Relaxed structures: YSc2N3

Films of YSc2N3 with (010) faces were cut to different thicknesses. Each has the bulk's composition, and bare surfaces. The in-plane lattice was held at the bulk's, and all atoms relaxed.

The (010) surface of YSc2N3 (Immm), 4.7 Å film, relaxed in PBE (Quantum ESPRESSO):
12
Lattice="9.8649 0 0 0 3.2796 0 0 0 15.338" pbc="T T F"
Y 0 1.64 6.382
N 1.734 0 6.558
N 8.131 0 6.558
N 4.932 0 6.68
Sc 3.336 1.64 6.669
Sc 6.529 1.64 6.669
Sc 1.597 0 8.669
Sc 8.268 0 8.669
N 0 1.64 8.658
N 3.199 1.64 8.78
N 6.666 1.64 8.78
Y 4.932 0 8.956

The (010) surface of YSc2N3 (Immm), 7.0 Å film, relaxed in PBE (Quantum ESPRESSO):
18
Lattice="9.8649 0 0 0 3.2796 0 0 0 17.6761" pbc="T T F"
N 4.932 0 6.536
Y 0 1.64 6.507
N 1.736 0 6.6
N 8.129 0 6.6
Sc 3.302 1.64 6.614
Sc 6.563 1.64 6.614
Sc 1.643 0 8.838
Y 4.932 0 8.838
Sc 8.222 0 8.838
N 0 1.64 8.838
N 3.216 1.64 8.838
N 6.649 1.64 8.838
N 1.736 0 11.076
N 4.932 0 11.14
N 8.129 0 11.076
Sc 3.302 1.64 11.062
Sc 6.563 1.64 11.062
Y 0 1.64 11.169

The (010) surface of YSc2N3 (Immm), 9.4 Å film, relaxed in PBE (Quantum ESPRESSO):
24
Lattice="9.8649 0 0 0 3.2796 0 0 0 20.0141" pbc="T T F"
Y 0 1.64 6.46
N 1.74 0 6.594
N 4.932 0 6.578
N 8.125 0 6.594
Sc 3.323 1.64 6.634
Sc 6.542 1.64 6.634
Sc 1.66 0 8.785
Sc 8.205 0 8.785
N 0 1.64 8.757
N 3.211 1.64 8.834
N 6.654 1.64 8.834
Y 4.932 0 8.91
Y 0 1.64 11.104
N 1.722 0 11.18
N 8.143 0 11.18
Sc 3.273 1.64 11.229
Sc 6.592 1.64 11.229
N 4.932 0 11.257
Sc 1.609 0 13.38
Sc 8.256 0 13.38
N 0 1.64 13.436
N 3.193 1.64 13.42
N 6.672 1.64 13.42
Y 4.932 0 13.554
